Magnetic moments of Tm5Ni6Cd11 (Cmmm)

The starting structure is that of Nd5Ni6In11 (Cmmm), with Nd replaced by Tm, and In replaced by Cd.

VASP relaxed the atoms and the lattice in PBE, with PBE PAW potentials (Ni_pv, Cd, Tm_3), a 520 eV cutoff, Gaussian smearing of 0.1 eV and 3×3×7 k-points along the computed cell's own vectors. The spins are collinear and spin–orbit coupling is left out, so no moment has an orbital part. An atom's moment is the part within a sphere round it, so the atoms' moments needn't add up to the cell's.

Computing times, on virtual CPUs of a shared Intel Xeon server
Method | k-points | Work | Runs | Total CPU time
PBE (VASP) | 3×3×7 | 1 cell of 22 atoms, relaxed | 6 | 6.8 h
A total includes any relaxation, mostly from another method's geometry, and further runs for band edges, spin states, other properties or references, whose cells and meshes can differ.

The 4f electrons of Tm are frozen in the core, as in Tm³⁺, so no computed moment includes theirs. By Hund's rules the free ion has 7 μB, from spin and orbit together, and a crystal's field can lower that. The PBE formation energy is against the pure elements, each relaxed by the same method, and has no fitted corrections. In a test on known compounds, such values lay typically 0.05 eV per atom from measured enthalpies, and over 0.18 in one case of ten. It doesn't show whether the crystal is stable against other compounds.

The crystal is orthorhombic, Cmmm (No. 65), with a = 14.793 Å, b = 14.870 Å, c = 4.000 Å. These and the sites are of the conventional cell, and the computed one has 22 atoms.

Element | Site | Position | Spin moment in PBE, without the 4f electrons of Tm (μB)
Ni | 4h | 0.1156, 0, 1/2 | 0.00
Ni | 8p | 0.3771, 0.0811, 0 | 0.00
Cd | 8q | 0.1563, 0.2969, 1/2 | 0.00
Cd | 4j | 0, 0.1482, 1/2 | 0.00
Cd | 4h | 0.2908, 0, 1/2 | 0.00
Cd | 4i | 0, 0.2933, 0 | 0.00
Cd | 2a | 0, 0, 0 | 0.00
Tm | 8p | 0.1838, 0.1223, 0 | 0.00
Tm | 2c | 0, 1/2, 1/2 | 0.00

Net spin moment of the 22-atom cell, without the 4f electrons of Tm: PBE gives 0.00 μB
Formation energy: PBE gives −0.267 eV/atom
Volume: PBE gives 20.00 Å³ per atom

In PBE the state given has no atom with a moment of 0.1 μB or more, and no gap or one of under 0.1 eV. Its spins started with sizes of 1.5 μB on Ni. The crystal was first relaxed from a start with parallel spins, and two other patterns of signs were then tried at that geometry. Both ended with much the same moments as the first. An order that wasn't tried may lie lower. The relaxation kept the symmetry of the atoms and their starting spins. Any distortions of under 0.02 Å were then averaged out.